Hexagonal Pb2Zr2P3Cl3 from first principles

Pb2Zr2P3Cl3 was modelled from Pb2Ti2P3Cl3 (P-6m2; itself made from BaTiS3 by substitution) by replacing Ti by Zr.

Structure relaxed by PBE in a DFT program. Relaxed separately: r2SCAN+SOC and the machine-learned potential PET-MAD-S 1.6.

Computing times, on virtual CPUs of a shared Intel Xeon (Granite Rapids) server
Method | k-points | One run
PBE | 5×5×5 | 43 s on 1 CPU
r2SCAN+SOC | 5×5×5 | 2.3 min on 2 CPUs
PET-MAD-S 1.6 | n/a | under 1 s on 1 CPU
One run is the wall time to compute the 10-atom cell from scratch, at fixed geometry with those k-points, plus any analysis of its bands, orbitals and charges, which differs between methods.

A machine-learned potential finds that this structure, once disturbed, distorts and gains at least 181 meV per atom. The density of states is a broadened average over interpolated bands, and can be 20% or more from the value at the Fermi level itself. The formation energy's elemental references include orthorhombic P.

Method | Formation energy (eV/atom) | Volume per atom (Å³) | Density of states at E_F (states/eV per atom) | Highest phonon at Γ (cm⁻¹)
PBE | −0.658 | 23.08 | 0.50 | 315
r2SCAN+SOC | −0.766 | 22.98 | 0.49 | n/a
PET-MAD-S 1.6 | −0.816 | 23.22 | n/a | 324

It has no band gap in PBE, and the states at the Fermi level are mainly Pb p and Zr d. With 7×7×6 k-points in place of 5×5×5, PBE gives a density of states at E_F of 0.56 states/eV per atom.

At 0 K, PBE finds it unstable, with imaginary vibration at the zone centre (down to 52i cm⁻¹).

The crystal is hexagonal (P-6m2). Its primitive cell in JSON:
{"lattice_angstrom": [[6.2737, 0.0, 0.0], [-3.1369, 5.4332, 0.0], [0.0, 0.0, 6.771]], "species": ["P", "P", "P", "Cl", "Cl", "Cl", "Zr", "Zr", "Pb", "Pb"], "fractional": [[0.7997, 0.2003, 0.5], [0.7997, 0.5994, 0.5], [0.4006, 0.2003, 0.5], [0.6603, 0.8302, 0.0], [0.1698, 0.3397, 0.0], [0.1698, 0.8302, 0.0], [0.0, 0.0, 0.7191], [0.0, 0.0, 0.2809], [0.3333, 0.6667, 0.5], [0.6667, 0.3333, 0.0]]}